Cs2VFeF8 (P2/c)

The starting structure is that of CsVF4 (P2/c), with the V on one of its sites replaced by Fe.

VASP relaxed the atoms and the lattice in PBE+U, with PBE PAW potentials (F, V_pv, Fe_pv, Cs_sv), a 520 eV cutoff, Gaussian smearing of 0.05 eV, U = 3.25 eV on V d, U = 5.3 eV on Fe d and 4×4×3 k-points along the computed cell's own vectors. r2SCAN was run once at that geometry, with no U, from the same starting spins. The spins are collinear and spin–orbit coupling is left out, so no moment has an orbital part. An atom's moment is the part within a sphere round it, so the atoms' moments needn't add up to the cell's. In a test, such moments on V to Ni lay typically 0.2 to 0.4 μB from measured ordered moments. In a test, a search of spin orders like the one below ended with antiparallel spins for three in four known antiferromagnets, and with parallel ones for seven in eight ferromagnets.

Computing times, on virtual CPUs of a shared Intel Xeon server
Method | k-points | Work | Runs | Total CPU time
PBE+U (VASP) | 4×4×3 | 1 cell of 24 atoms, relaxed | 9 | 22 h
r2SCAN (VASP) | 4×4×3 | 1 cell of 24 atoms, fixed geometry | 1 | 5 h
A total includes any relaxation, mostly from another method's geometry, and further runs for band edges, spin states, other properties or references, whose cells and meshes can differ.

The PBE+U formation energy is against the pure elements, each relaxed by the same method but with no U on V or Fe. It includes the fitted corrections of Wang et al. (2021) that the Materials Project uses: −0.462 eV for each F, −1.700 eV for each V and −2.256 eV for each Fe. In a test on known compounds, such values lay typically 0.05 eV per atom from measured enthalpies, and over 0.18 in one case of ten. It doesn't show whether the crystal is stable against other compounds.

The crystal is monoclinic (P2/c). Its 24-atom cell in POSCAR format:
Cs2VFeF8
1.0
7.9226 0 -0.0173
0 6.6996 0
-7.8921 0 7.9473
F V Fe Cs
16 2 2 4
Direct
0.7783 0.9739 0.2518
0.2217 0.9739 0.2482
0.2217 0.0261 0.7482
0.7783 0.0261 0.7518
0.7183 0.9498 0.9721
0.2817 0.9498 0.5279
0.2817 0.0502 0.0279
0.7183 0.0502 0.4721
0.4538 0.7191 0.9871
0.9833 0.7162 0.514
0.0167 0.7162 0.986
0.5462 0.7191 0.5129
0.5462 0.2809 0.0129
0.0167 0.2838 0.486
0.9833 0.2838 0.014
0.4538 0.2809 0.4871
0 0 0.5
0 0 0
0.5 0 0
0.5 0 0.5
0 0.5435 0.25
0 0.4565 0.75
0.5 0.4778 0.25
0.5 0.5222 0.75

Spin moments in μB, in the same order of atoms:
PBE+U: 0.05 0.05 0.05 0.05 0.06 0.06 0.06 0.06 0.11 0.00 0.00 0.11 0.11 0.00 0.00 0.11 −1.86 −1.86 4.43 4.43 0.00 0.00 0.00 0.00
r2SCAN: 0.06 0.06 0.06 0.06 0.06 0.06 0.06 0.06 0.13 0.00 0.00 0.13 0.13 0.00 0.00 0.13 −1.76 −1.76 4.25 4.25 0.00 0.00 0.00 0.00

Property | Method and value
Net spin moment of the 24-atom cell | PBE+U gives 6.00 μB, r2SCAN gives 6.00 μB
Formation energy | PBE+U gives −3.043 eV/atom
Volume | PBE+U gives 17.54 Å³ per atom

In PBE+U the state given has antiparallel spins that don't cancel, and a gap at the computed k-points. Its spins started with sizes of 3 μB on V and 5 μB on Fe. The crystal was first relaxed from a start with parallel spins, and two other patterns of signs were then tried at that geometry. The lower lay 7 meV per atom of Fe or V below the first state, so it was relaxed in its turn and is the one given. The first had parallel spins, with a net moment of 14.00 μB for this cell. So small a difference leaves the true order open. The relaxation kept the symmetry of the atoms and their starting spins. Any distortions of under 0.02 Å were then averaged out.